Computed properties of Sc3CuO (Cmcm)

The starting structure is a calculated one from the Alexandria database (agm002231553).

VASP relaxed the cell in r2SCAN, with PBE PAW potentials (O, Sc_sv, Cu), a 520 eV cutoff, Gaussian smearing of 0.1 eV. A copy was also relaxed with PBEsol (Quantum ESPRESSO) and the machine-learned potential MACE-MPA-0.

Computing times, on virtual CPUs of a shared Intel Xeon server
Method | k-points | One run
r2SCAN (VASP) | 11×11×4 | not given
r2SCAN (GPAW) | 11×11×4 | 2.4 h on 8 CPUs
PBEsol (Quantum ESPRESSO) | 11×11×4 | not given
MACE-MPA-0 | n/a | under 1 s on 1 CPU
One run is the wall time to compute the 10-atom cell from scratch, at fixed geometry with those k-points, plus any analysis of its bands, orbitals and charges, which differs between methods.

The density of states is a broadened average over interpolated bands, and can be 20% or more from the value at the Fermi level itself. The k-mesh alone can make changes of about 3% in the density of states, so its trend here is hardly resolved.

The crystal is orthorhombic (Cmcm). Its primitive cell in POSCAR format:
Sc3CuO
1.0
1.6493 -5.6556 0
1.6493 5.6556 0
0 0 8.6663
O Sc Cu
2 6 2
Direct
0 0 0
0 0 0.5
0.9424 0.0576 0.25
0.0576 0.9424 0.75
0.6289 0.3711 0.0601
0.3711 0.6289 0.9399
0.3711 0.6289 0.5601
0.6289 0.3711 0.4399
0.2526 0.7474 0.25
0.7474 0.2526 0.75

Property | Method and value
Formation energy (eV/atom) | r2SCAN gives −1.443, PBEsol gives −1.394, MACE-MPA-0 gives −1.371
Volume per atom (Å³) | r2SCAN gives 16.17, PBEsol gives 15.58, MACE-MPA-0 gives 16.23
Bulk modulus (GPa) | MACE-MPA-0 gives 98
Density of states at E_F (states/eV per atom) | r2SCAN gives 0.84, PBEsol gives 0.86

It has no band gap in r2SCAN, and the states at the Fermi level are mainly Sc d.

At 0 K, MACE-MPA-0 finds it unstable, with imaginary vibration in a supercell of 80 atoms (down to 49i cm⁻¹).